Computed properties of V3NbC4 (Cmmm)

This crystal was built from Ta3NbC4 (Cmmm; itself made from TaC by substitution) by replacing Ta by V.

Method
VASP relaxed the cell in r2SCAN, with PBE PAW potentials (C, V_sv, Nb_sv), a 520 eV cutoff, Gaussian smearing of 0.1 eV. A copy was also relaxed with PBE (VASP) and the machine-learned potential PET-OMat-S.

Computing times, on virtual CPUs of a shared server
Method | k-points | One run
r2SCAN (VASP) | 7×7×12 | not given
r2SCAN (GPAW) | 7×7×12 | 2.6 min on 8 CPUs
PBE (VASP) | 7×7×12 | not given
r2SCAN+rVV10 (VASP) | 7×7×12 | not given
PET-OMat-S | n/a | under 1 s on 1 CPU
One run is the wall time to compute the 8-atom cell from scratch, at fixed geometry with those k-points, plus any analysis of its bands, orbitals and charges, which differs between methods.

The density of states is a broadened average over interpolated bands, and can be 20% or more from the value at the Fermi level itself. The formation energy's elemental references include diamond-cubic C.

Properties
Method | Formation energy (eV/atom) | Volume per atom (Å³) | Bulk modulus (GPa) | Density of states at E_F (states/eV per atom)
r2SCAN | −0.576 | 9.55 | n/a | 0.47
PBE | −0.488 | 9.60 | n/a | 0.51
PET-OMat-S | −0.439 | 9.66 | 271 | n/a

It has no band gap in r2SCAN, and the states at the Fermi level are mainly V d.

Stability
At 0 K, PET-OMat-S finds no imaginary vibration in a supercell of 64 atoms.

Structure
The crystal is orthorhombic (Cmmm). Its primitive cell in fractional coordinates:
a, b, c = 5.193, 5.193, 3.007 Å; α, β, γ = 90°, 90°, 109.49°
C 0.7444 0.2556 0
C 0.2613 0.2613 0.5
C 0.7387 0.7387 0.5
C 0.2556 0.7444 0
Nb 0 0 0
V 0.5 0 0.5
V 0 0.5 0.5
V 0.5 0.5 0